Relaxed structures: Ta4VC5

In Ta4VC5, every Ta atom was replaced by Ti, Nb or Hf. Each began in the structure of Ta4VC5, and the atoms and the lattice relaxed within its symmetry.

Ti4VC5 (R-3m), relaxed in PBEsol:
{"group": "R-3m", "cell": {"a": 3.009, "c": 36.864}, "sites": [["C", "3b", 0, 0, 0.5], ["C", "6c", 0, 0, 0.099], ["C", "6c", 0, 0, 0.3019], ["Ti", "6c", 0, 0, 0.2004], ["Ti", "6c", 0, 0, 0.3988], ["V", "3a", 0, 0, 0]]}

Hf4VC5 (R-3m), held on the lattice of Ta4VC5, relaxed in PBEsol:
{"group": "R-3m", "cell": {"a": 3.108, "c": 37.758}, "sites": [["C", "3b", 0, 0, 0.5], ["C", "6c", 0, 0, 0.0976], ["C", "6c", 0, 0, 0.3046], ["Hf", "6c", 0, 0, 0.2012], ["Hf", "6c", 0, 0, 0.3964], ["V", "3a", 0, 0, 0]]}
